Relaxed structures: LiCdBO3

In LiCdBO3, every Cd atom was replaced by Mg, Ca or Zn. Each began in the structure of LiCdBO3, and the atoms and the lattice relaxed within its symmetry.

LiCdBO3 (P-1), relaxed in r2SCAN:
{"group": "P-1", "cell": {"a": 5.201, "b": 5.248, "c": 6.106, "alpha": 89.53, "beta": 67.57, "gamma": 60.95}, "sites": [["B", "2i", 0.3016, 0.933, 0.7675], ["Cd", "2i", 0.3438, 0.7412, 0.2655], ["Li", "2i", 0.0656, 0.3652, 0.1655], ["O", "2i", 0.1303, 0.8557, 0.6822], ["O", "2i", 0.2235, 0.224, 0.8037], ["O", "2i", 0.4589, 0.284, 0.1763]]}

LiMgBO3 (P-1), relaxed in PBEsol:
{"group": "P-1", "cell": {"a": 5.071, "b": 5.146, "c": 5.743, "alpha": 91.48, "beta": 114.09, "gamma": 119.37}, "sites": [["B", "2i", 0.3161, 0.0843, 0.2424], ["Li", "2i", 0.0466, 0.6153, 0.8127], ["Mg", "2i", 0.3382, 0.2423, 0.7455], ["O", "2i", 0.1238, 0.1333, 0.3341], ["O", "2i", 0.2721, 0.7976, 0.2067], ["O", "2i", 0.4645, 0.6794, 0.8268]]}

LiCaBO3 (P-1), relaxed in PBEsol:
{"group": "P-1", "cell": {"a": 4.993, "b": 5.216, "c": 6.255, "alpha": 88.55, "beta": 68.88, "gamma": 62.23}, "sites": [["B", "2i", 0.2844, 0.9399, 0.7755], ["Ca", "2i", 0.3374, 0.7281, 0.267], ["Li", "2i", 0.0768, 0.3468, 0.1463], ["O", "2i", 0.1536, 0.8309, 0.6635], ["O", "2i", 0.176, 0.2387, 0.8072], ["O", "2i", 0.4885, 0.2516, 0.1408]]}

LiZnBO3 (P-1), relaxed in PBEsol:
{"group": "P-1", "cell": {"a": 5.012, "b": 5.052, "c": 6.097, "alpha": 89.96, "beta": 65.92, "gamma": 60.8}, "sites": [["B", "2i", 0.3203, 0.9249, 0.7536], ["Li", "2i", 0.0683, 0.368, 0.17], ["O", "2i", 0.099, 0.896, 0.6846], ["O", "2i", 0.277, 0.2139, 0.8001], ["O", "2i", 0.4284, 0.3329, 0.2199], ["Zn", "2i", 0.3267, 0.7465, 0.2957]]}

LiMgBO3 (P-1), held on the lattice of LiCdBO3, relaxed in r2SCAN:
{"group": "P-1", "cell": {"a": 5.2, "b": 5.248, "c": 6.106, "alpha": 89.52, "beta": 67.56, "gamma": 60.96}, "sites": [["B", "2i", 0.3216, 0.9208, 0.7568], ["Li", "2i", 0.0721, 0.3687, 0.1679], ["Mg", "2i", 0.3241, 0.755, 0.2969], ["O", "2i", 0.1094, 0.9024, 0.676], ["O", "2i", 0.2901, 0.1957, 0.8047], ["O", "2i", 0.4445, 0.3357, 0.2128]]}

LiMgBO3 (P-1), held on the lattice of LiCdBO3, relaxed in PBEsol:
{"group": "P-1", "cell": {"a": 5.22, "b": 5.255, "c": 6.095, "alpha": 89.63, "beta": 67.51, "gamma": 60.76}, "sites": [["B", "2i", 0.3192, 0.9211, 0.7582], ["Li", "2i", 0.0699, 0.3703, 0.1693], ["Mg", "2i", 0.3274, 0.755, 0.2908], ["O", "2i", 0.1108, 0.8988, 0.675], ["O", "2i", 0.2864, 0.1977, 0.8039], ["O", "2i", 0.4494, 0.3332, 0.205]]}
